Relaxed structures from a DFT study of In2O3 (Ia-3) with Ta on 3.12% of the In sites (9.5×10²⁰ cm⁻³); periodic array of neutral dopants, site beside 6 O, at the undoped r2SCAN lattice

They can include metastable forms, forms that only their symmetry keeps from distorting, and reference structures, such as a clean host or a free molecule. Many lattices were held, and may come from another functional.

A doped cell (31 In, 48 O and 1 Ta atoms), relaxed in r2SCAN on the undoped crystal's lattice:
80
Lattice="10.1568 0 0 0 10.1568 0 0 0 10.1568" pbc="T T T"
Ta 0 0 0
In 5.078 0 0
In 7.594 2.213 0.002
In 2.554 2.894 0.033
In 0 5.078 0
In 5.078 5.078 0
O 8.81 8.9 0.802
O 3.687 1.352 0.966
O 6.515 3.753 0.976
O 1.412 6.483 0.979
O 9.355 1.347 1.257
O 6.044 6.528 1.326
O 4.054 8.75 1.349
O 1.257 9.355 1.347
O 6.483 0.979 1.412
O 0.966 3.687 1.352
O 3.741 4.122 1.437
O 8.807 6.102 1.406
In 5.09 2.56 2.21
In 0.002 7.594 2.213
In 7.279 5.1 2.542
In 2.894 0.033 2.554
In 2.21 5.09 2.56
In 7.943 10.155 2.563
In 0.033 2.554 2.894
In 5.057 7.614 2.878
O 8.831 4.112 3.629
O 6.403 9.18 3.642
O 1.352 0.966 3.687
O 4.122 1.437 3.741
O 6.059 3.664 3.737
O 3.737 6.059 3.664
O 9.178 8.745 3.674
O 0.976 6.515 3.753
O 8.75 1.349 4.054
O 1.437 3.741 4.122
O 6.493 6.42 4.098
O 3.629 8.831 4.112
In 0 0 5.078
In 5.078 0 5.078
In 2.56 2.21 5.09
In 7.614 2.878 5.057
In 0 5.078 5.078
In 5.078 5.078 5.078
In 2.542 7.279 5.1
In 7.597 7.946 5.067
O 6.528 1.326 6.044
O 8.72 6.416 6.035
O 3.664 3.737 6.059
O 1.406 8.807 6.102
O 9.18 3.642 6.403
O 4.098 6.493 6.42
O 6.035 8.72 6.416
O 3.753 0.976 6.515
O 0.979 1.412 6.483
O 6.42 4.098 6.493
O 1.326 6.044 6.528
O 8.804 9.19 6.47
In 5.1 2.542 7.279
In 10.124 7.603 7.263
In 2.213 0.002 7.594
In 2.878 5.057 7.614
In 7.946 5.067 7.597
In 7.263 10.124 7.603
In 10.155 2.563 7.943
In 5.067 7.597 7.946
O 6.416 6.035 8.72
O 3.674 9.178 8.745
O 8.9 0.802 8.81
O 6.102 1.406 8.807
O 4.112 3.629 8.831
O 1.349 4.054 8.75
O 9.19 6.47 8.804
O 0.802 8.81 8.9
O 8.745 3.674 9.178
O 3.642 6.403 9.18
O 6.47 8.804 9.19
O 1.347 1.257 9.355
In 7.603 7.263 10.124
In 2.563 7.943 10.155

A doped cell (31 In, 48 O and 1 Ta atoms), relaxed in r2SCAN on the undoped crystal's lattice:
80
Lattice="10.1568 0 0 0 10.1568 0 0 0 10.1568" pbc="T T T"
In 0.009 0.021 0.015
In 7.588 2.189 0
In 2.536 2.865 0.013
In 0.024 5.095 0.01
In 5.061 5.063 0.022
In 7.623 7.302 0.035
In 2.552 7.96 0.007
In 5.073 10.143 0.009
O 3.654 1.333 0.973
O 6.517 3.739 0.974
O 1.436 6.421 0.965
O 8.741 8.833 0.973
O 9.17 1.457 1.322
O 0.956 3.658 1.329
O 6.059 6.494 1.305
O 4.112 8.724 1.336
O 6.411 0.964 1.426
O 3.738 4.095 1.438
O 8.828 6.046 1.396
O 1.34 9.189 1.429
In 5.08 2.532 2.21
In 0.014 7.63 2.204
In 2.882 0 2.539
In 7.951 0 2.539
In 2.203 5.079 2.539
In 7.293 5.078 2.539
In 0.013 2.527 2.875
In 5.08 7.625 2.869
O 1.341 0.968 3.65
O 3.738 6.062 3.641
O 4.112 1.433 3.742
O 8.828 4.111 3.683
O 0.956 6.499 3.75
O 6.411 9.193 3.654
O 6.059 3.663 3.773
O 9.171 8.701 3.757
O 8.741 1.324 4.107
O 1.437 3.736 4.114
O 6.517 6.418 4.103
O 3.654 8.824 4.105
In 7.624 2.855 5.044
In 5.073 0.015 5.069
In 2.552 2.197 5.072
In 0.026 5.061 5.069
In 5.061 5.094 5.057
In 2.536 7.292 5.066
In 7.589 7.968 5.078
In 0.01 10.136 5.064
O 6.496 1.398 6.071
O 3.703 3.738 6.058
O 1.426 8.817 6.061
O 8.571 6.29 6.201
O 0.957 1.432 6.392
O 4.095 6.5 6.412
O 6.043 8.759 6.414
O 3.729 0.967 6.502
O 9.119 3.714 6.484
O 1.293 6.053 6.509
O 8.815 9.126 6.511
O 6.498 4.213 6.609
In 5.045 2.51 7.304
In 0.025 7.639 7.305
In 2.197 0 7.618
In 7.284 0 7.617
In 2.872 5.078 7.618
Ta 7.932 5.079 7.617
In 0.024 2.518 7.932
In 5.046 7.647 7.931
O 6.498 5.945 8.625
O 8.815 1.03 8.724
O 1.292 4.105 8.726
O 3.729 9.189 8.734
O 6.043 1.398 8.821
O 4.095 3.657 8.824
O 9.119 6.443 8.752
O 0.957 8.725 8.844
O 8.57 3.867 9.033
O 1.425 1.34 9.175
O 3.703 6.419 9.178
O 6.495 8.76 9.164
